Relaxed structures: YSc2InN4

In YSc2InN4, one Y atom in 4 was replaced by Ti, Zr or Cd. All runs used one cell of 32 atoms, in which the atoms and the lattice relaxed.

YSc2InN4 (C2/m), relaxed in HSE06:
{"group": "C2/m", "cell": {"a": 10.335, "b": 4.645, "c": 9.295, "beta": 116.74}, "sites": [["In", "4i", 0.2481, 0.5, 0.3706], ["N", "2a", 0, 0, 0], ["N", "2c", 0, 0, 0.5], ["N", "4i", 0.0086, 0.5, 0.753], ["N", "4i", 0.241, 0.5, 0.113], ["N", "4i", 0.2413, 0.5, 0.6249], ["Sc", "2b", 0, 0.5, 0], ["Sc", "2d", 0, 0.5, 0.5], ["Sc", "4i", 0.2499, 0.5, 0.8782], ["Y", "4i", 0.0022, 0, 0.252]]}

Ti substituting for Y in YSc2InN4 (C2/m), 1 in 4, relaxed in r2SCAN:
32
Lattice="-5.148 2.3014 -0.0248 5.1492 6.9069 0.0229 -1.0226 -2.3005 -8.2331" pbc="T T T"
N -4.164 2.3 -7.311
N 1.008 4.607 -7.304
Sc -4.101 -0.009 -7.248
Sc 1.046 2.313 -7.225
N -2.138 0.002 -6.217
Y -2.063 2.304 -6.162
N -2.131 4.604 -6.204
Y 3.102 4.604 -6.161
In 0.001 4.604 -5.18
In -0.008 0.003 -5.146
N 0.079 2.302 -5.127
N 0.096 6.91 -5.144
Sc -3.109 0.042 -4.101
Sc -3.101 4.559 -4.094
N 2.068 4.62 -4.106
N -3.148 2.296 -3.986
In -1.012 2.281 -3.065
N -1.112 4.6 -3.085
In -1.022 6.932 -3.066
N -1.003 0.007 -3.047
Y 1.029 4.605 -2.068
N 1.075 2.176 -2.013
Ti -4.032 2.297 -1.985
N 1.097 7.035 -2.035
N -2.176 2.298 -1.038
Sc -2.068 4.592 -1.023
Sc 3.112 6.916 -1.04
N 3.12 4.612 -0.939
N -5.074 2.309 -0.16
Sc 0.034 2.287 -0.02
N -0.013 4.59 -0.006
Sc 0.014 6.922 -0.039

Ti substituting for Y in YSc2InN4 (C2/m), 1 in 4, relaxed in PBEsol:
32
Lattice="-5.1198 2.2872 -0.0261 5.1211 6.8643 0.0243 -1.0193 -2.2864 -8.1872" pbc="T T T"
N -4.14 2.285 -7.278
N 1.005 4.578 -7.271
Sc -4.083 -0.009 -7.208
Sc 1.036 2.299 -7.185
N -2.141 0.002 -6.187
N -2.135 4.575 -6.173
Y -2.056 2.29 -6.123
Y 3.085 4.576 -6.127
In -0.002 4.576 -5.158
In -0.012 0.002 -5.127
N 0.078 2.289 -5.103
N 0.096 6.866 -5.12
Sc -3.09 0.041 -4.078
Sc -3.087 4.532 -4.072
N 2.056 4.591 -4.084
N -3.135 2.282 -3.961
N -1.109 4.572 -3.063
N -0.991 0.007 -3.026
In -1.003 2.269 -3.047
In -1.016 6.887 -3.046
Y 1.023 4.577 -2.057
N 1.077 2.162 -1.996
Ti -4.003 2.283 -1.973
N 1.101 6.992 -2.018
N -2.169 2.284 -1.029
Sc -2.056 4.566 -1.014
Sc 3.098 6.871 -1.03
N 3.099 4.583 -0.926
N -5.049 2.294 -0.157
Sc 0.03 2.273 -0.022
N -0.015 4.563 -0.003
Sc 0.015 6.879 -0.038

Ti substituting for Y in YSc2InN4 (C2/m), 1 in 4, relaxed in HSE06:
32
Lattice="-5.128 2.295 -0.0234 5.13 6.8896 0.0202 -1.0162 -2.2936 -8.2078" pbc="T T T"
N -4.145 2.294 -7.286
N 1.007 4.595 -7.28
Sc -4.081 -0.006 -7.222
Sc 1.046 2.31 -7.204
N -2.126 0.003 -6.197
N -2.118 4.592 -6.183
Y -2.053 2.299 -6.142
Y 3.092 4.595 -6.142
In 0.002 4.592 -5.166
In -0.008 0.003 -5.13
N 0.08 2.296 -5.112
N 0.096 6.893 -5.131
Sc -3.097 0.042 -4.088
Sc -3.087 4.548 -4.082
N 2.062 4.609 -4.097
N -3.136 2.291 -3.973
In -1.006 2.275 -3.058
N -1.107 4.589 -3.072
In -1.017 6.916 -3.059
N -0.995 0.008 -3.034
Y 1.027 4.592 -2.064
N 1.069 2.166 -2.007
Ti -4.013 2.291 -1.977
N 1.095 7.021 -2.031
N -2.177 2.292 -1.038
Sc -2.056 4.579 -1.02
Sc 3.1 6.895 -1.037
N 3.11 4.602 -0.939
N -5.053 2.303 -0.166
Sc 0.037 2.28 -0.02
N -0.014 4.578 -0.009
Sc 0.016 6.904 -0.04

Zr substituting for Y in YSc2InN4 (C2/m), 1 in 4, relaxed in r2SCAN:
32
Lattice="-5.1652 2.3152 -0.0139 5.166 6.9474 0.0133 -1.0087 -2.3152 -8.2811" pbc="T T T"
Sc -4.099 -0.003 -7.278
N -4.156 2.315 -7.345
Sc 1.062 2.32 -7.27
N 1.025 4.631 -7.34
N -2.124 0.001 -6.238
Y -2.051 2.318 -6.195
N -2.12 4.631 -6.238
Y 3.128 4.631 -6.201
In 0.006 0.001 -5.211
N 0.096 2.313 -5.157
In 0.014 4.631 -5.214
N 0.111 6.95 -5.169
Sc -3.096 0.009 -4.143
N -3.12 2.308 -4.067
Sc -3.089 4.624 -4.141
N 2.086 4.64 -4.134
N -1.016 0.003 -3.068
In -1.012 2.317 -3.085
N -1.106 4.629 -3.108
In -1.027 6.947 -3.082
Zr -4.111 2.315 -2.056
Y 1.037 4.633 -2.076
N 1.11 7.02 -2.052
N 1.089 2.241 -2.037
N -2.112 2.314 -0.999
Sc -2.066 4.631 -1.009
Sc 3.102 6.948 -1.009
N 3.134 4.633 -0.945
N -5.13 2.32 -0.09
Sc 0.009 2.319 -0.007
N -0.011 4.622 -0.002
Sc -0.001 6.945 -0.008

Zr substituting for Y in YSc2InN4 (C2/m), 1 in 4, relaxed in PBEsol:
32
Lattice="-5.1367 2.3006 -0.0152 5.1374 6.9033 0.0147 -1.0054 -2.3006 -8.2328" pbc="T T T"
N -4.131 2.3 -7.311
N 1.021 4.602 -7.305
Sc -4.08 -0.003 -7.238
Sc 1.053 2.305 -7.229
N -2.125 0.001 -6.206
Y -2.042 2.303 -6.157
N -2.122 4.602 -6.205
Y 3.109 4.602 -6.163
In 0.002 0.001 -5.189
In 0.011 4.602 -5.189
N 0.095 2.298 -5.132
N 0.11 6.907 -5.143
Sc -3.078 0.009 -4.117
Sc -3.075 4.593 -4.116
N 2.072 4.611 -4.11
N -3.104 2.294 -4.045
In -1.005 2.303 -3.064
N -1.103 4.6 -3.086
In -1.021 6.902 -3.059
N -1.011 0.003 -3.046
Y 1.031 4.603 -2.065
N 1.094 2.229 -2.02
Zr -4.088 2.299 -2.044
N 1.113 6.974 -2.035
N -2.102 2.299 -0.987
Sc -2.055 4.601 -1.002
Sc 3.086 6.904 -1.001
N 3.113 4.604 -0.931
N -5.103 2.305 -0.088
Sc 0.007 2.304 -0.009
N -0.011 4.594 -0.001
Sc 0 6.901 -0.008

Zr substituting for Y in YSc2InN4 (C2/m), 1 in 4, relaxed in HSE06:
32
Lattice="-5.1453 2.3093 -0.0127 5.1467 6.931 0.0111 -1.0028 -2.3088 -8.2576" pbc="T T T"
Sc -4.084 -0.002 -7.258
N -4.138 2.31 -7.32
Sc 1.057 2.316 -7.252
N 1.023 4.621 -7.317
N -2.109 0.001 -6.212
Y -2.044 2.312 -6.181
N -2.105 4.621 -6.211
Y 3.114 4.621 -6.187
In 0.005 0.001 -5.196
In 0.014 4.621 -5.2
N 0.112 6.934 -5.156
N 0.097 2.308 -5.144
Sc -3.081 0.007 -4.133
N -3.108 2.303 -4.052
Sc -3.074 4.613 -4.132
N 2.079 4.631 -4.122
N -1.013 0.003 -3.058
In -1.005 2.312 -3.08
N -1.102 4.619 -3.098
In -1.02 6.93 -3.075
Y 1.037 4.621 -2.071
N 1.08 2.234 -2.033
Zr -4.09 2.308 -2.048
N 1.101 7.006 -2.049
N -2.105 2.309 -0.997
Sc -2.056 4.617 -1.007
Sc 3.093 6.93 -1.01
N 3.124 4.623 -0.946
N -5.108 2.315 -0.091
Sc 0.008 2.313 -0.008
N -0.008 4.613 -0.003
Sc 0 6.927 -0.01

Cd substituting for Y in YSc2InN4 (C2/m), 1 in 4, relaxed in r2SCAN:
32
Lattice="-5.1973 2.3144 -0.0339 5.1977 6.9441 0.0326 -1.0466 -2.3135 -8.2889" pbc="T T T"
N -1.033 2.321 -8.281
N -1.048 6.937 -8.262
N -4.195 2.298 -7.387
N 0.992 4.646 -7.354
Sc -4.128 -0.009 -7.321
Sc 1.062 2.326 -7.276
N -2.181 0.003 -6.256
N -2.181 4.628 -6.254
Y -2.07 2.316 -6.22
Y 3.119 4.63 -6.165
In -0.032 0 -5.19
N 0.072 2.313 -5.169
In -0.014 4.631 -5.209
N 0.063 6.948 -5.16
N -3.145 2.322 -4.159
Sc -3.163 0.052 -4.138
Sc -3.148 4.578 -4.133
N 2.058 4.627 -4.133
N -1.182 0.013 -3.151
In -1.035 2.295 -3.073
N -1.139 4.616 -3.11
In -1.054 6.966 -3.08
Cd -4.136 2.313 -2.059
Y 1.037 4.631 -2.077
N 1.112 2.342 -2.036
N 1.085 6.919 -2.042
Sc -2.079 4.589 -1.038
Sc 3.15 6.981 -1.033
N -1.945 2.301 -0.934
N 3.168 4.643 -0.929
Sc 0.034 2.282 -0.015
Sc 0.02 6.979 -0.035

Cd substituting for Y in YSc2InN4 (C2/m), 1 in 4, relaxed in PBEsol:
32
Lattice="-5.1683 2.3012 -0.0351 5.1686 6.904 0.0332 -1.0428 -2.2996 -8.242" pbc="T T T"
N -1.035 2.307 -8.234
N -1.05 6.896 -8.211
N -4.17 2.284 -7.355
Sc -4.108 -0.01 -7.281
N 0.988 4.62 -7.324
Sc 1.053 2.314 -7.234
N -2.185 0.004 -6.225
Y -2.06 2.303 -6.18
N -2.185 4.601 -6.227
Y 3.101 4.604 -6.128
In -0.036 0.001 -5.168
In -0.018 4.606 -5.185
N 0.073 2.301 -5.15
N 0.064 6.907 -5.139
Sc -3.15 0.057 -4.113
N -3.129 2.309 -4.138
Sc -3.133 4.553 -4.107
N 2.045 4.595 -4.112
N -1.176 0.013 -3.135
In -1.023 2.284 -3.053
N -1.135 4.59 -3.089
In -1.048 6.924 -3.059
Y 1.032 4.606 -2.065
Cd -4.105 2.299 -2.038
N 1.114 2.334 -2.022
N 1.087 6.873 -2.029
Sc -2.065 4.563 -1.028
Sc 3.137 6.939 -1.024
N -1.932 2.288 -0.922
N 3.145 4.617 -0.917
Sc 0.034 2.27 -0.014
Sc 0.018 6.938 -0.034

Cd substituting for Y in YSc2InN4 (C2/m), 1 in 4, relaxed in HSE06:
32
Lattice="-5.1811 2.3077 -0.0299 5.181 6.923 0.0296 -1.0374 -2.3074 -8.268" pbc="T T T"
N -1.025 2.309 -8.261
N -1.038 6.916 -8.242
N -4.177 2.289 -7.365
Sc -4.111 -0.008 -7.299
Sc 1.061 2.319 -7.258
N 0.992 4.631 -7.334
N -2.166 0.002 -6.236
Y -2.059 2.309 -6.203
N -2.166 4.613 -6.237
Y 3.112 4.616 -6.149
In -0.031 0.001 -5.175
N 0.076 2.303 -5.157
In -0.011 4.616 -5.195
N 0.066 6.927 -5.146
Sc -3.152 0.054 -4.126
N -3.134 2.311 -4.147
Sc -3.135 4.568 -4.12
N 2.053 4.605 -4.124
N -1.181 0.013 -3.142
In -1.031 2.288 -3.065
N -1.133 4.6 -3.1
In -1.053 6.945 -3.072
Cd -4.12 2.307 -2.051
Y 1.035 4.618 -2.074
N 1.111 2.336 -2.035
N 1.08 6.896 -2.037
Sc -2.066 4.575 -1.034
Sc 3.144 6.96 -1.032
N -1.935 2.294 -0.931
N 3.16 4.629 -0.931
Sc 0.035 2.278 -0.014
Sc 0.019 6.959 -0.032
